Relaxed structures: Zr2CN

Films of Zr2CN with (11-20) faces were cut to different thicknesses. Each has the bulk's composition, and bare surfaces. Indices refer to the conventional cell of the ordered crystal (R-3m). On the cubic axes of the simpler crystal in which C and N aren't told apart, (11-20) is of the type {110}. The in-plane lattice was held at the bulk's, and all atoms relaxed.

The (11-20) surface of Zr2CN (R-3m), 4.9 Å film, relaxed in PBE (GPAW):
12
Lattice="5.6931 -0.0004 0 -1.8945 5.3641 0 0 0 16.2937" pbc="T T F"
C -0.947 2.682 6.493
Zr 1.013 1.31 6.628
Zr 2.786 4.054 6.628
N 2.847 0 6.654
C 0 0 8.147
Zr 3.817 1.364 8.147
N 1.899 2.682 8.147
Zr -0.019 4 8.147
N 2.847 0 9.64
Zr 1.013 1.31 9.665
Zr 2.786 4.054 9.665
C -0.947 2.682 9.801

The (11-20) surface of Zr2CN (R-3m), 6.6 Å film, relaxed in PBE (GPAW):
16
Lattice="5.6931 -0.0004 0 -1.8945 5.3641 0 0 0 17.9405" pbc="T T F"
C -0.947 2.682 6.557
N 2.847 0 6.673
Zr 0.989 1.34 6.658
Zr 2.809 4.024 6.658
C 0 0 8.047
Zr 3.809 1.348 8.046
Zr -0.011 4.016 8.046
N 1.899 2.682 8.058
N 2.847 0 9.883
Zr 0.937 1.334 9.894
C -0.947 2.682 9.893
Zr 2.862 4.03 9.894
Zr 3.757 1.342 11.282
N 1.899 2.682 11.268
Zr 0.042 4.022 11.282
C 0 0 11.384

The (11-20) surface of Zr2CN (R-3m), 8.2 Å film, relaxed in PBE (GPAW):
20
Lattice="5.6931 -0.0004 0 -1.8945 5.3641 0 0 0 19.5873" pbc="T T F"
C -0.947 2.682 6.536
N 2.847 0 6.682
Zr 0.996 1.324 6.655
Zr 2.803 4.039 6.655
C 0 0 8.088
Zr 3.814 1.358 8.094
N 1.899 2.682 8.082
Zr -0.016 4.006 8.094
N 2.847 0 9.794
Zr 0.944 1.337 9.794
C -0.947 2.682 9.794
Zr 2.855 4.026 9.794
C 0 0 11.5
Zr 3.814 1.358 11.493
N 1.899 2.682 11.506
Zr -0.016 4.006 11.493
N 2.847 0 12.905
Zr 0.996 1.324 12.933
Zr 2.803 4.039 12.933
C -0.947 2.682 13.051

The (11-20) surface of Zr2CN (R-3m), 9.9 Å film, relaxed in PBE (GPAW):
24
Lattice="5.6931 -0.0004 0 -1.8945 5.3641 0 0 0 21.2341" pbc="T T F"
C -0.947 2.682 6.54
Zr 0.994 1.327 6.632
Zr 2.805 4.037 6.632
N 2.847 0 6.689
C 0 0 8.092
Zr 3.814 1.36 8.084
N 1.899 2.682 8.083
Zr -0.015 4.003 8.084
N 2.847 0 9.82
Zr 0.94 1.332 9.809
C -0.947 2.682 9.81
Zr 2.858 4.032 9.809
C 0 0 11.424
Zr 3.805 1.35 11.425
N 1.899 2.682 11.414
Zr -0.007 4.014 11.425
Zr 0.932 1.321 13.15
C -0.947 2.682 13.142
Zr 2.867 4.042 13.15
N 2.847 0 13.151
N 1.899 2.682 14.545
Zr 3.752 1.355 14.602
Zr 0.047 4.009 14.602
C 0 0 14.694
